Orthorhombic Cu2BiBSe4 from first principles

This crystal was modelled from Cu2InBSe4 (I-4) by rearranging the Cu and In atoms into a pattern of space group Ama2, then replacing In by Bi.

Method
We optimised the atoms and lattice with plane-wave r2SCAN in VASP, keeping the symmetry. For comparison we relaxed it with PBEsol (VASP) and the machine-learned potential PET-OMat-S.

Computing times, on virtual CPUs of a shared AMD EPYC server
Method | k-points | One run
r2SCAN (VASP) | 5×5×4 | not given
r2SCAN (GPAW) | 5×5×4 | 28 min on 8 CPUs
PBEsol (VASP) | 5×5×4 | not given
PET-OMat-S | n/a | under 1 s on 1 CPU
One run is the wall time to compute the 16-atom cell from scratch, at fixed geometry with those k-points, plus any analysis of its bands, orbitals and charges, which differs between methods.

The density of states is a broadened average over interpolated bands, and can be 20% or more from the value at the Fermi level itself.

Properties
Method | Formation energy (eV/atom) | Volume per atom (Å³) | Bulk modulus (GPa) | Density of states within 0.4 eV of E_F (states/eV per atom)
r2SCAN | −0.112 | 22.07 | n/a | 0.15
PBEsol | −0.059 | 21.50 | n/a | 0.21
PET-OMat-S | −0.075 | 22.55 | 52 | n/a

It has no band gap in r2SCAN, and the states at the Fermi level are mainly Se p and Cu d.

Stability
At 0 K, PET-OMat-S finds no imaginary vibration in a supercell of 64 atoms.

Structure
data_Cu2BiBSe4
_symmetry_space_group_name_H-M 'Ama2'
_symmetry_Int_Tables_number 40
_cell_length_a 7.548
_cell_length_b 9.115
_cell_length_c 10.262
_cell_angle_alpha 90
_cell_angle_beta 90
_cell_angle_gamma 90
loop_
_atom_site_label
_atom_site_fract_x
_atom_site_fract_y
_atom_site_fract_z
B1 0.25 0.2607 0.2501
Cu1 0 0 0.0136
Bi1 0 0 0.4466
Cu2 0.75 0.1719 0.2754
Se1 0.0206 0.2965 0.3588
Se2 0.25 0.4582 0.1436
Se3 0.25 0.0575 0.1531